Relaxed structures: PbO2

Films of PbO2 with (010) faces were cut to different thicknesses. Each has the bulk's composition, and bare surfaces. The in-plane lattice was held at the bulk's, and all atoms relaxed.

The (010) surface of PbO2 (Pbcn), 5.9 Å film, relaxed in r2SCAN:
12
Lattice="5.479 0 0 0 5.0453 0 0 0 17.8472" pbc="T T F"
O 0.155 1.228 6.472
O 2.585 3.818 6.472
Pb 4.109 0 7.213
Pb 1.37 2.523 7.734
O 3.012 1.335 8.412
O 5.207 3.71 8.412
O 0.272 1.335 9.435
O 2.467 3.71 9.435
Pb 4.109 2.523 10.113
Pb 1.37 0 10.634
O 2.894 1.228 11.376
O 5.324 3.818 11.376

The (010) surface of PbO2 (Pbcn), 5.9 Å film, relaxed in PBEsol:
12
Lattice="5.4777 0 0 0 5.0666 0 0 0 17.8472" pbc="T T F"
O 0.139 1.232 6.458
O 2.6 3.835 6.458
Pb 4.108 0 7.267
Pb 1.369 2.533 7.706
O 2.982 1.329 8.449
O 5.235 3.737 8.449
O 0.243 1.329 9.398
O 2.496 3.737 9.398
Pb 4.108 2.533 10.141
Pb 1.369 0 10.58
O 2.878 1.232 11.389
O 5.339 3.835 11.389

The (010) surface of PbO2 (Pbcn), 5.9 Å film, relaxed in r2SCAN+rVV10:
12
Lattice="5.4517 0 0 0 5.0458 0 0 0 17.8472" pbc="T T F"
O 0.152 1.23 6.474
O 2.574 3.816 6.474
Pb 4.089 0 7.229
Pb 1.363 2.523 7.731
O 2.991 1.331 8.424
O 5.187 3.715 8.424
O 0.265 1.331 9.423
O 2.461 3.715 9.423
Pb 4.089 2.523 10.116
Pb 1.363 0 10.618
O 2.878 1.23 11.373
O 5.3 3.816 11.373

The (010) surface of PbO2 (Pbcn), 8.9 Å film, relaxed in r2SCAN:
18
Lattice="5.479 0 0 0 5.0453 0 0 0 20.8133" pbc="T T F"
O 0.173 1.226 6.478
O 2.567 3.82 6.478
Pb 4.109 0 7.168
Pb 1.37 2.523 7.786
O 3.06 1.35 8.395
O 5.159 3.695 8.395
O 0.361 1.341 9.466
O 2.379 3.705 9.466
Pb 4.109 2.523 10.034
Pb 1.37 0 10.779
O 3.1 1.182 11.347
O 5.118 3.863 11.347
O 0.32 1.173 12.419
O 2.419 3.873 12.419
Pb 4.109 0 13.028
Pb 1.37 2.523 13.645
O 2.912 1.297 14.336
O 5.306 3.748 14.336

The (010) surface of PbO2 (Pbcn), 8.9 Å film, relaxed in PBEsol:
18
Lattice="5.4777 0 0 0 5.0666 0 0 0 20.8133" pbc="T T F"
O 0.161 1.229 6.471
O 2.578 3.837 6.471
Pb 4.108 0 7.223
Pb 1.369 2.533 7.771
O 3.038 1.347 8.436
O 5.178 3.719 8.436
O 0.336 1.331 9.437
O 2.402 3.736 9.437
Pb 4.108 2.533 10.061
Pb 1.369 0 10.752
O 3.075 1.203 11.376
O 5.141 3.864 11.376
O 0.3 1.186 12.377
O 2.439 3.88 12.377
Pb 4.108 0 13.043
Pb 1.369 2.533 13.59
O 2.9 1.304 14.342
O 5.317 3.762 14.342

The (010) surface of PbO2 (Pbcn), 8.9 Å film, relaxed in r2SCAN+rVV10:
18
Lattice="5.4517 0 0 0 5.0458 0 0 0 20.8133" pbc="T T F"
O 0.169 1.229 6.489
O 2.557 3.817 6.489
Pb 4.089 0 7.197
Pb 1.363 2.523 7.789
O 3.037 1.344 8.42
O 5.14 3.702 8.42
O 0.35 1.337 9.459
O 2.376 3.709 9.459
Pb 4.089 2.523 10.051
Pb 1.363 0 10.763
O 3.076 1.186 11.354
O 5.101 3.859 11.354
O 0.311 1.179 12.393
O 2.414 3.867 12.393
Pb 4.089 0 13.024
Pb 1.363 2.523 13.616
O 2.895 1.294 14.324
O 5.283 3.752 14.324

The (010) surface of PbO2 (Pbcn), 11.9 Å film, relaxed in r2SCAN:
24
Lattice="5.479 0 0 0 5.0453 0 0 0 23.7794" pbc="T T F"
O 0.175 1.226 6.477
O 2.565 3.82 6.477
Pb 4.109 0 7.159
Pb 1.37 2.523 7.792
O 3.064 1.353 8.386
O 5.154 3.693 8.386
O 0.366 1.337 9.47
O 2.374 3.708 9.47
Pb 4.109 2.523 10.019
Pb 1.37 0 10.802
O 3.127 1.171 11.336
O 5.091 3.874 11.336
O 0.388 1.171 12.443
O 2.352 3.874 12.443
Pb 4.109 0 12.977
Pb 1.37 2.523 13.76
O 3.105 1.337 14.31
O 5.113 3.708 14.31
O 0.325 1.353 15.393
O 2.415 3.693 15.393
Pb 4.109 2.523 15.987
Pb 1.37 0 16.62
O 2.914 1.226 17.303
O 5.304 3.82 17.303

The (010) surface of PbO2 (Pbcn), 11.9 Å film, relaxed in PBEsol:
24
Lattice="5.4777 0 0 0 5.0666 0 0 0 23.7794" pbc="T T F"
O 0.164 1.228 6.476
O 2.575 3.838 6.476
Pb 4.108 0 7.219
Pb 1.369 2.533 7.784
O 3.044 1.35 8.432
O 5.172 3.716 8.432
O 0.343 1.326 9.448
O 2.396 3.74 9.448
Pb 4.108 2.533 10.05
Pb 1.369 0 10.786
O 3.106 1.189 11.369
O 5.111 3.877 11.369
O 0.367 1.189 12.41
O 2.372 3.877 12.41
Pb 4.108 0 12.994
Pb 1.369 2.533 13.729
O 3.082 1.326 14.332
O 5.135 3.74 14.332
O 0.305 1.35 15.347
O 2.434 3.716 15.347
Pb 4.108 2.533 15.996
Pb 1.369 0 16.56
O 2.903 1.228 17.303
O 5.313 3.838 17.303

The (010) surface of PbO2 (Pbcn), 11.9 Å film, relaxed in r2SCAN+rVV10:
24
Lattice="5.4517 0 0 0 5.0458 0 0 0 23.7794" pbc="T T F"
O 0.17 1.229 6.499
O 2.556 3.817 6.499
Pb 4.089 0 7.201
Pb 1.363 2.523 7.805
O 3.041 1.347 8.424
O 5.137 3.699 8.424
O 0.355 1.333 9.472
O 2.371 3.713 9.472
Pb 4.089 2.523 10.048
Pb 1.363 0 10.794
O 3.102 1.177 11.356
O 5.076 3.869 11.356
O 0.376 1.177 12.424
O 2.35 3.869 12.424
Pb 4.089 0 12.986
Pb 1.363 2.523 13.731
O 3.081 1.333 14.307
O 5.097 3.713 14.307
O 0.315 1.347 15.355
O 2.411 3.699 15.355
Pb 4.089 2.523 15.974
Pb 1.363 0 16.579
O 2.896 1.229 17.28
O 5.281 3.817 17.28

The (010) surface of PbO2 (Pbcn), 14.8 Å film, relaxed in r2SCAN:
30
Lattice="5.479 0 0 0 5.0453 0 0 0 26.7455" pbc="T T F"
O 0.176 1.225 6.475
O 2.564 3.82 6.475
Pb 4.109 0 7.155
Pb 1.37 2.523 7.792
O 3.065 1.354 8.381
O 5.154 3.692 8.381
O 0.367 1.336 9.468
O 2.373 3.709 9.468
Pb 4.109 2.523 10.014
Pb 1.37 0 10.806
O 3.129 1.169 11.329
O 5.089 3.877 11.329
O 0.391 1.175 12.446
O 2.348 3.87 12.446
Pb 4.109 0 12.965
Pb 1.37 2.523 13.781
O 3.13 1.347 14.3
O 5.088 3.698 14.3
O 0.39 1.354 15.417
O 2.35 3.691 15.417
Pb 4.109 2.523 15.939
Pb 1.37 0 16.731
O 3.106 1.187 17.277
O 5.112 3.859 17.277
O 0.325 1.169 18.365
O 2.414 3.876 18.365
Pb 4.109 0 18.954
Pb 1.37 2.523 19.591
O 2.915 1.298 20.271
O 5.303 3.748 20.271

The (010) surface of PbO2 (Pbcn), 14.8 Å film, relaxed in PBEsol:
30
Lattice="5.4777 0 0 0 5.0666 0 0 0 26.7455" pbc="T T F"
O 0.166 1.228 6.479
O 2.573 3.839 6.479
Pb 4.108 0 7.218
Pb 1.369 2.533 7.789
O 3.046 1.352 8.431
O 5.171 3.715 8.431
O 0.345 1.326 9.452
O 2.394 3.741 9.452
Pb 4.108 2.533 10.049
Pb 1.369 0 10.797
O 3.11 1.186 11.366
O 5.107 3.881 11.366
O 0.372 1.194 12.42
O 2.367 3.872 12.42
Pb 4.108 0 12.985
Pb 1.369 2.533 13.76
O 3.111 1.339 14.326
O 5.106 3.727 14.326
O 0.371 1.347 15.38
O 2.368 3.719 15.38
Pb 4.108 2.533 15.949
Pb 1.369 0 16.696
O 3.084 1.207 17.293
O 5.133 3.859 17.293
O 0.307 1.182 18.315
O 2.432 3.885 18.315
Pb 4.108 0 18.957
Pb 1.369 2.533 19.528
O 2.904 1.306 20.266
O 5.312 3.761 20.266

The (010) surface of PbO2 (Pbcn), 14.8 Å film, relaxed in r2SCAN+rVV10:
30
Lattice="5.4517 0 0 0 5.0458 0 0 0 26.7455" pbc="T T F"
O 0.171 1.229 6.509
O 2.555 3.817 6.509
Pb 4.089 0 7.209
Pb 1.363 2.523 7.817
O 3.042 1.347 8.431
O 5.136 3.698 8.431
O 0.356 1.332 9.482
O 2.37 3.714 9.482
Pb 4.089 2.523 10.055
Pb 1.363 0 10.809
O 3.104 1.175 11.361
O 5.073 3.871 11.361
O 0.379 1.181 12.436
O 2.347 3.865 12.436
Pb 4.089 0 12.986
Pb 1.363 2.523 13.76
O 3.105 1.342 14.31
O 5.072 3.704 14.31
O 0.378 1.348 15.385
O 2.347 3.697 15.385
Pb 4.089 2.523 15.937
Pb 1.363 0 16.69
O 3.081 1.191 17.263
O 5.096 3.855 17.263
O 0.316 1.175 18.314
O 2.41 3.87 18.314
Pb 4.089 0 18.929
Pb 1.363 2.523 19.537
O 2.897 1.294 20.236
O 5.281 3.752 20.236
